Relaxed structures: CdGeAs2

A uniaxial stress strained CdGeAs2 along [110]. Positive strain is tensile. The atoms and the rest of the lattice relaxed, so that the only stress is the imposed one.

CdGeAs2 (I-42d), relaxed in GAM (VASP):
{"group": "I-42d", "cell": {"a": 6.16, "c": 11.631}, "sites": [["As", "8d", 0.2183, 0.75, 0.625], ["Cd", "4a", 0, 0, 0], ["Ge", "4b", 0, 0, 0.5]]}

CdGeAs2 (I-42d), -3% uniaxial strain along [110], relaxed in r2SCAN (our DFT code):
{"group": "Fdd2", "cell": {"a": 8.204, "b": 8.463, "c": 11.492}, "sites": [["As", "16b", 0.013, 0.2354, 0.6236], ["Cd", "8a", 0, 0, 0.0025], ["Ge", "8a", 0, 0, 0.5003]]}

CdGeAs2 (I-42d), -3% uniaxial strain along [110], relaxed in PBEsol (our DFT code):
{"group": "Fdd2", "cell": {"a": 8.152, "b": 8.409, "c": 11.512}, "sites": [["As", "16b", 0.0114, 0.2371, 0.6236], ["Cd", "8a", 0, 0, 0.0025], ["Ge", "8a", 0, 0, 0.5004]]}

CdGeAs2 (I-42d), -3% uniaxial strain along [110], relaxed in AM05 (VASP):
{"group": "Fdd2", "cell": {"a": 8.182, "b": 8.44, "c": 11.569}, "sites": [["As", "16b", 0.0114, 0.2373, 0.6236], ["Cd", "8a", 0, 0, 0.0023], ["Ge", "8a", 0, 0, 0.5005]]}

CdGeAs2 (I-42d), -3% uniaxial strain along [110], relaxed in GAM (VASP):
{"group": "Fdd2", "cell": {"a": 8.45, "b": 8.718, "c": 11.804}, "sites": [["As", "16b", 0.0147, 0.2342, 0.6239], ["Cd", "8a", 0, 0, 0.0016], ["Ge", "8a", 0, 0, 0.5006]]}

CdGeAs2 (I-42d), -3% uniaxial strain along [110], relaxed in SCAN (VASP):
{"group": "Fdd2", "cell": {"a": 8.187, "b": 8.447, "c": 11.511}, "sites": [["As", "16b", 0.012, 0.2362, 0.6235], ["Cd", "8a", 0, 0, 0.0028], ["Ge", "8a", 0, 0, 0.5001]]}

CdGeAs2 (I-42d), -3% uniaxial strain along [110], relaxed in HSE06 (our DFT code):
{"group": "Fdd2", "cell": {"a": 8.209, "b": 8.463, "c": 11.509}, "sites": [["As", "16b", 0.0133, 0.2351, 0.6236], ["Cd", "8a", 0, 0, 0.0025], ["Ge", "8a", 0, 0, 0.5003]]}

CdGeAs2 (I-42d), -1.5% uniaxial strain along [110], relaxed in r2SCAN (our DFT code):
{"group": "Fdd2", "cell": {"a": 8.331, "b": 8.461, "c": 11.396}, "sites": [["As", "16b", 0.0138, 0.2356, 0.6243], ["Cd", "8a", 0, 0, 0.0011], ["Ge", "8a", 0, 0, 0.5003]]}

CdGeAs2 (I-42d), -1.5% uniaxial strain along [110], relaxed in PBEsol (our DFT code):
{"group": "Fdd2", "cell": {"a": 8.278, "b": 8.407, "c": 11.41}, "sites": [["As", "16b", 0.0121, 0.2373, 0.6243], ["Cd", "8a", 0, 0, 0.0011], ["Ge", "8a", 0, 0, 0.5003]]}

CdGeAs2 (I-42d), -1.5% uniaxial strain along [110], relaxed in AM05 (VASP):
{"group": "Fdd2", "cell": {"a": 8.309, "b": 8.439, "c": 11.468}, "sites": [["As", "16b", 0.012, 0.2374, 0.6243], ["Cd", "8a", 0, 0, 0.0011], ["Ge", "8a", 0, 0, 0.5003]]}

CdGeAs2 (I-42d), -1.5% uniaxial strain along [110], relaxed in GAM (VASP):
{"group": "Fdd2", "cell": {"a": 8.58, "b": 8.715, "c": 11.717}, "sites": [["As", "16b", 0.0153, 0.2342, 0.6245], ["Cd", "8a", 0, 0, 0.0007], ["Ge", "8a", 0, 0, 0.5004]]}

CdGeAs2 (I-42d), -1.5% uniaxial strain along [110], relaxed in SCAN (VASP):
{"group": "Fdd2", "cell": {"a": 8.314, "b": 8.448, "c": 11.414}, "sites": [["As", "16b", 0.0122, 0.2358, 0.6241], ["Cd", "8a", 0, 0, 0.0026], ["Ge", "8a", 0, 0, 0.4992]]}

CdGeAs2 (I-42d), -1.5% uniaxial strain along [110], relaxed in HSE06 (our DFT code):
{"group": "Fdd2", "cell": {"a": 8.336, "b": 8.461, "c": 11.417}, "sites": [["As", "16b", 0.014, 0.2353, 0.6243], ["Cd", "8a", 0, 0, 0.0011], ["Ge", "8a", 0, 0, 0.5002]]}

CdGeAs2 (I-42d), +1.5% uniaxial strain along [110], relaxed in r2SCAN (our DFT code):
{"group": "Fdd2", "cell": {"a": 8.457, "b": 8.585, "c": 11.197}, "sites": [["As", "16b", 0.0144, 0.2352, 0.8744], ["Cd", "8a", 0, 0, 0.2508], ["Ge", "8a", 0, 0, 0.7505]]}

CdGeAs2 (I-42d), +1.5% uniaxial strain along [110], relaxed in PBEsol (our DFT code):
{"group": "Fdd2", "cell": {"a": 8.403, "b": 8.531, "c": 11.207}, "sites": [["As", "16b", 0.0127, 0.237, 0.8743], ["Cd", "8a", 0, 0, 0.2509], ["Ge", "8a", 0, 0, 0.7504]]}

CdGeAs2 (I-42d), +1.5% uniaxial strain along [110], relaxed in AM05 (VASP):
{"group": "Fdd2", "cell": {"a": 8.434, "b": 8.562, "c": 11.272}, "sites": [["As", "16b", 0.0126, 0.2371, 0.8744], ["Cd", "8a", 0, 0, 0.2508], ["Ge", "8a", 0, 0, 0.7505]]}

CdGeAs2 (I-42d), +1.5% uniaxial strain along [110], relaxed in GAM (VASP):
{"group": "Fdd2", "cell": {"a": 8.708, "b": 8.842, "c": 11.544}, "sites": [["As", "16b", 0.0161, 0.2338, 0.8745], ["Cd", "8a", 0, 0, 0.2504], ["Ge", "8a", 0, 0, 0.7506]]}

CdGeAs2 (I-42d), +1.5% uniaxial strain along [110], relaxed in SCAN (VASP):
{"group": "Fdd2", "cell": {"a": 8.439, "b": 8.567, "c": 11.215}, "sites": [["As", "16b", 0.0135, 0.236, 0.8743], ["Cd", "8a", 0, 0, 0.2509], ["Ge", "8a", 0, 0, 0.7504]]}

CdGeAs2 (I-42d), +1.5% uniaxial strain along [110], relaxed in HSE06 (our DFT code):
{"group": "Fdd2", "cell": {"a": 8.464, "b": 8.589, "c": 11.213}, "sites": [["As", "16b", 0.0145, 0.2347, 0.8743], ["Cd", "8a", 0, 0, 0.2512], ["Ge", "8a", 0, 0, 0.7501]]}

CdGeAs2 (I-42d), +3% uniaxial strain along [110], relaxed in r2SCAN (our DFT code):
{"group": "Fdd2", "cell": {"a": 8.458, "b": 8.712, "c": 11.092}, "sites": [["As", "16b", 0.0146, 0.2348, 0.8738], ["Cd", "8a", 0, 0, 0.2514], ["Ge", "8a", 0, 0, 0.7511]]}

CdGeAs2 (I-42d), +3% uniaxial strain along [110], relaxed in PBEsol (our DFT code):
{"group": "Fdd2", "cell": {"a": 8.403, "b": 8.657, "c": 11.099}, "sites": [["As", "16b", 0.0129, 0.2366, 0.8737], ["Cd", "8a", 0, 0, 0.2515], ["Ge", "8a", 0, 0, 0.7511]]}

CdGeAs2 (I-42d), +3% uniaxial strain along [110], relaxed in AM05 (VASP):
{"group": "Fdd2", "cell": {"a": 8.434, "b": 8.689, "c": 11.169}, "sites": [["As", "16b", 0.0128, 0.2367, 0.8737], ["Cd", "8a", 0, 0, 0.2514], ["Ge", "8a", 0, 0, 0.7511]]}

CdGeAs2 (I-42d), +3% uniaxial strain along [110], relaxed in GAM (VASP):
{"group": "Fdd2", "cell": {"a": 8.705, "b": 8.972, "c": 11.455}, "sites": [["As", "16b", 0.0164, 0.2334, 0.8741], ["Cd", "8a", 0, 0, 0.2506], ["Ge", "8a", 0, 0, 0.7513]]}

CdGeAs2 (I-42d), +3% uniaxial strain along [110], relaxed in SCAN (VASP):
{"group": "Fdd2", "cell": {"a": 8.438, "b": 8.694, "c": 11.116}, "sites": [["As", "16b", 0.0137, 0.2357, 0.8737], ["Cd", "8a", 0, 0, 0.2515], ["Ge", "8a", 0, 0, 0.751]]}

CdGeAs2 (I-42d), +3% uniaxial strain along [110], relaxed in HSE06 (our DFT code):
{"group": "Fdd2", "cell": {"a": 8.456, "b": 8.716, "c": 11.113}, "sites": [["As", "16b", 0.0149, 0.2343, 0.8737], ["Cd", "8a", 0, 0, 0.2516], ["Ge", "8a", 0, 0, 0.7509]]}

CdGeAs2 (I-42d), +3% uniaxial strain along [110], relaxed in LDA (CP2K):
{"group": "Fdd2", "cell": {"a": 8.326, "b": 8.578, "c": 11.021}, "sites": [["As", "16b", 0.0131, 0.2364, 0.8737], ["Cd", "8a", 0, 0, 0.2516], ["Ge", "8a", 0, 0, 0.751]]}

CdGeAs2 (I-42d), +3% uniaxial strain along [110], other dimensions held, relaxed in r2SCAN (our DFT code):
{"group": "Fdd2", "cell": {"a": 8.458, "b": 8.712, "c": 11.298}, "sites": [["As", "16b", 0.0145, 0.2349, 0.8738], ["Cd", "8a", 0, 0, 0.2514], ["Ge", "8a", 0, 0, 0.751]]}

CdGeAs2 (I-42d), +3% uniaxial strain along [110], other dimensions held, relaxed in PBEsol (our DFT code):
{"group": "Fdd2", "cell": {"a": 8.405, "b": 8.657, "c": 11.31}, "sites": [["As", "16b", 0.0127, 0.2367, 0.8738], ["Cd", "8a", 0, 0, 0.2515], ["Ge", "8a", 0, 0, 0.7509]]}

CdGeAs2 (I-42d), +3% uniaxial strain along [110], other dimensions held, relaxed in AM05 (VASP):
{"group": "Fdd2", "cell": {"a": 8.436, "b": 8.689, "c": 11.372}, "sites": [["As", "16b", 0.0127, 0.2368, 0.8738], ["Cd", "8a", 0, 0, 0.2514], ["Ge", "8a", 0, 0, 0.7509]]}

CdGeAs2 (I-42d), +3% uniaxial strain along [110], other dimensions held, relaxed in GAM (VASP):
{"group": "Fdd2", "cell": {"a": 8.711, "b": 8.972, "c": 11.632}, "sites": [["As", "16b", 0.0163, 0.2334, 0.8742], ["Cd", "8a", 0, 0, 0.2505], ["Ge", "8a", 0, 0, 0.7511]]}

CdGeAs2 (I-42d), +3% uniaxial strain along [110], other dimensions held, relaxed in SCAN (VASP):
{"group": "Fdd2", "cell": {"a": 8.441, "b": 8.694, "c": 11.312}, "sites": [["As", "16b", 0.0129, 0.2352, 0.8736], ["Cd", "8a", 0, 0, 0.253], ["Ge", "8a", 0, 0, 0.7498]]}

CdGeAs2 (I-42d), +3% uniaxial strain along [110], other dimensions held, relaxed in HSE06 (our DFT code):
{"group": "Fdd2", "cell": {"a": 8.462, "b": 8.716, "c": 11.32}, "sites": [["As", "16b", 0.0149, 0.2344, 0.8739], ["Cd", "8a", 0, 0, 0.2513], ["Ge", "8a", 0, 0, 0.7509]]}
